Relaxed structures: ZnFeTe2

Films of ZnFeTe2 with (11-20) faces were cut to different thicknesses. Each has the bulk's composition, and bare surfaces. The in-plane lattice was held at the bulk's, and all atoms relaxed.

ZnFeTe2 (P-3m1), relaxed in PBEsol (GPAW):
{"group": "P-3m1", "cell": {"a": 4.164, "c": 5.126}, "sites": [["Fe", "1b", 0, 0, 0.5], ["Te", "2d", "1/3", "2/3", 0.2906], ["Zn", "1a", 0, 0, 0]]}

The (11-20) surface of ZnFeTe2 (P-3m1), 4.2 Å film, relaxed in PBEsol (GPAW) (doubtful):
8
Lattice="5.1253 0 0 0 7.2118 0 0 0 15.085" pbc="T T F"
Te 3.568 1.803 6.148
Te 1.558 5.409 6.148
Zn 0 0 7.542
Fe 2.563 0 7.542
Zn 0 3.606 7.543
Fe 2.563 3.606 7.543
Te 1.558 1.803 8.937
Te 3.568 5.409 8.937

The (11-20) surface of ZnFeTe2 (P-3m1), 6.3 Å film, relaxed in PBEsol (GPAW) (doubtful):
12
Lattice="5.1253 0 0 0 7.2118 0 0 0 17.17" pbc="T T F"
Te 3.575 1.303 6.439
Te 1.55 5.908 6.439
Zn 0 3.606 6.558
Fe 2.563 3.606 6.789
Zn 0 0 8.585
Fe 2.563 0 8.585
Te 1.477 2.338 8.585
Te 3.648 4.874 8.585
Fe 2.563 3.606 10.381
Zn 0 3.606 10.612
Te 3.575 1.303 10.731
Te 1.55 5.908 10.731

The (11-20) surface of ZnFeTe2 (P-3m1), 8.3 Å film, relaxed in PBEsol (GPAW) (doubtful):
16
Lattice="5.1253 0 0 0 7.2118 0 0 0 19.255" pbc="T T F"
Te 3.446 1.406 6.301
Te 1.68 5.806 6.301
Zn 0 3.606 6.737
Fe 2.563 3.606 7.029
Zn 0 0 7.894
Fe 2.563 0 8.462
Te 1.401 2.365 8.803
Te 3.724 4.847 8.803
Te 3.724 1.241 10.452
Te 1.401 5.971 10.452
Fe 2.563 3.606 10.793
Zn 0 3.606 11.361
Fe 2.563 0 12.226
Zn 0 0 12.518
Te 1.68 2.2 12.954
Te 3.446 5.011 12.954

The (11-20) surface of ZnFeTe2 (P-3m1), 10.4 Å film, relaxed in PBEsol (GPAW) (doubtful):
20
Lattice="5.1253 0 0 0 7.2118 0 0 0 21.34" pbc="T T F"
Te 3.517 1.338 6.379
Te 1.608 5.874 6.379
Zn 0 3.606 6.696
Fe 2.563 3.606 6.862
Zn 0 0 8.149
Fe 2.563 0 8.604
Te 1.511 2.339 8.687
Te 3.614 4.873 8.687
Te 3.743 1.144 10.67
Zn 0 3.606 10.67
Fe 2.563 3.606 10.67
Te 1.383 6.068 10.67
Fe 2.563 0 12.736
Te 1.511 2.339 12.653
Te 3.614 4.873 12.653
Zn 0 0 13.191
Fe 2.563 3.606 14.478
Zn 0 3.606 14.644
Te 3.517 1.338 14.961
Te 1.608 5.874 14.961
